PdZn2 (P4/mmm)

This crystal was derived from PdIn2 (Fmmm) by replacing In by Zn.

How was it computed?
PBEsol: plane-wave DFT (our DFT code), gave the structure
PET-MAD-S 1.6: machine-learned potential, relaxed for itself

Computing times, on virtual CPUs of a shared AMD EPYC server
Method | k-points | One run
PBEsol (our DFT code) | 8×8×8 | 31 s on 1 CPU
mBEEF (VASP) | 8×8×8 | not given
rSCAN (VASP) | 8×8×8 | not given
HSE06 (our DFT code) | 5×5×5 | 45 s on 2 CPUs
PET-MAD-S 1.6 | n/a | under 1 s on 1 CPU
One run is the wall time to compute the 6-atom cell from scratch, at fixed geometry with those k-points, plus any analysis of its bands, orbitals and charges, which differs between methods.

Where are the atoms?
The crystal is tetragonal (P4/mmm). Its 6-atom cell in extended XYZ format, in Å:
6
Lattice="0 4.2928 4.2928 2.7551 0 4.2928 2.7551 4.2928 0" pbc="T T T"
Pd 1.378 2.146 2.146
Pd 4.133 6.439 6.439
Zn 2.755 2.146 4.293
Zn 2.755 6.439 4.293
Zn 2.755 4.293 2.147
Zn 2.755 4.293 6.439

What is known of its stability?
At 0 K, PBEsol finds no imaginary vibration at the zone centre.

What does the calculation predict?
Property | PBEsol | PET-MAD-S 1.6
Formation energy (eV/atom) | −0.315 | −0.347
Volume per atom (Å³) | 16.92 | 17.14
Bulk modulus (GPa) | 107 | 94
Shear modulus (GPa) | 30 | 40
Debye temperature from elasticity (K) | 256 | 297

It has no band gap in PBEsol.